Relaxed structures: W2Mo2SSe7

One point defect at a time was put into W2Mo2SSe7: S-on-W antisite (site 2 of 2); S interstitial. The perfect cell has 36 atoms. Its lattice was held, and the atoms relaxed.

A neutral S-on-W antisite (site 2 of 2) in W2Mo2SSe7 (P3m1), 36-atom cell, relaxed in PBE+D3(BJ) (VASP):
36
Lattice="0 -5.6524 0 4.8951 -2.8262 0 0 0 25.3419" pbc="T T T"
Se 3.24 -5.667 1.418
Se 4.811 -8.396 1.461
Se 1.662 -2.942 1.461
W 3.206 -7.467 3.165
W 1.664 -4.797 3.165
S 0.691 -1.486 3.172
Se 4.814 -8.393 4.872
Se 3.247 -5.663 4.902
Se 1.667 -2.942 4.872
Se 1.613 -4.724 7.861
Se 4.876 -4.723 7.865
Se 3.243 -1.895 7.861
W 3.242 -5.666 9.555
W 1.613 -2.839 9.556
W 4.876 -2.838 9.556
Se 4.875 -4.723 11.249
Se 1.612 -4.723 11.251
Se 3.244 -1.897 11.251
S 3.246 -5.664 14.216
S 1.614 -2.838 14.216
S 4.877 -2.838 14.216
Mo 1.614 -4.722 15.73
Mo 4.877 -4.722 15.73
Mo 3.246 -1.896 15.73
Se 3.245 -5.664 17.424
Se 1.614 -2.838 17.425
Se 4.877 -2.838 17.425
Se 1.613 -4.723 20.46
Se 4.876 -4.723 20.46
Se 3.244 -1.896 20.46
Mo 3.243 -5.666 22.142
Mo 1.614 -2.839 22.14
Mo 4.876 -2.837 22.14
Se 1.614 -4.724 23.825
Se 4.876 -4.723 23.82
Se 3.243 -1.895 23.825

A neutral S interstitial in W2Mo2SSe7 (P3m1), 36-atom cell, relaxed in PBE+D3(BJ) (VASP):
37
Lattice="0 -5.6524 0 4.8951 -2.8262 0 0 0 25.3419" pbc="T T T"
Se 3.231 -5.673 1.697
Se 1.601 -2.844 1.695
Se 4.861 -2.844 1.697
W 1.602 -4.727 3.373
W 4.866 -4.728 3.373
W 3.234 -1.901 3.375
Se 3.237 -5.667 5.052
Se 1.605 -2.842 5.053
Se 4.869 -2.842 5.052
Se 3.32 -7.504 7.768
Se 1.688 -4.679 7.769
Se 0.056 -1.851 7.769
W 0.059 -5.618 9.446
W 3.323 -5.619 9.446
W 1.691 -2.792 9.444
Se 3.323 -7.502 11.124
Se 1.694 -4.673 11.123
Se 0.064 -1.849 11.123
S 0.148 -5.567 13.755
S 3.412 -5.567 13.755
S 1.777 -2.743 13.799
Mo 3.453 -7.427 15.271
Mo 1.786 -4.677 15.269
Mo 0.106 -1.767 15.269
Se 1.765 -2.749 16.849
Se 0.153 -5.563 16.994
Se 3.417 -5.565 16.994
Se 2.635 -2.247 19.155
Se 1.521 -4.761 20.931
Se 4.795 -4.781 20.931
S 3.157 -1.946 21.297
Mo 3.151 -5.655 22.651
Mo 1.475 -2.917 22.67
Mo 4.837 -2.923 22.651
Se 1.523 -4.779 24.343
Se 4.782 -4.77 24.343
Se 3.163 -1.942 24.303
